Relaxed structures: Zn5Ge

Biaxial strain was applied to Zn5Ge in the (0001) plane. Positive strain is tensile. The atoms and the rest of the lattice relaxed, so that the only stress is the imposed one.

Zn5Ge (R32), unstable to distortion according to a learned potential, relaxed in PBE (GPAW):
{"group": "R32", "cell": {"a": 4.491, "c": 17.459}, "sites": [["Ge", "3a", 0, 0, 0], ["Zn", "6c", 0, 0, 0.2978], ["Zn", "9e", 0, 0.6691, 0.5]]}

Zn5Ge (R32), +0.75% biaxial strain in the (0001) plane, relaxed in PBE (GPAW):
{"group": "R32", "cell": {"a": 4.526, "c": 17.282}, "sites": [["Ge", "3a", 0, 0, 0], ["Zn", "6c", 0, 0, 0.2988], ["Zn", "9e", 0, 0.6695, 0.5]]}

Zn5Ge (R32), +1.5% biaxial strain in the (0001) plane, relaxed in PBE (GPAW):
{"group": "R32", "cell": {"a": 4.559, "c": 17.043}, "sites": [["Ge", "3a", 0, 0, 0], ["Zn", "6c", 0, 0, 0.3001], ["Zn", "9e", 0, 0.6701, 0.5]]}

Zn5Ge (R32), +2.25% biaxial strain in the (0001) plane, relaxed in PBE (GPAW):
{"group": "R32", "cell": {"a": 4.593, "c": 16.656}, "sites": [["Ge", "3a", 0, 0, 0], ["Zn", "6c", 0, 0, 0.3027], ["Zn", "9e", 0, 0.6711, 0.5]]}

Zn5Ge (R32), +2.25% biaxial strain in the (0001) plane, other dimensions held, relaxed in PBE (GPAW):
{"group": "R32", "cell": {"a": 4.593, "c": 17.448}, "sites": [["Ge", "3a", 0, 0, 0], ["Zn", "6c", 0, 0, 0.2985], ["Zn", "9e", 0, 0.6696, 0.5]]}
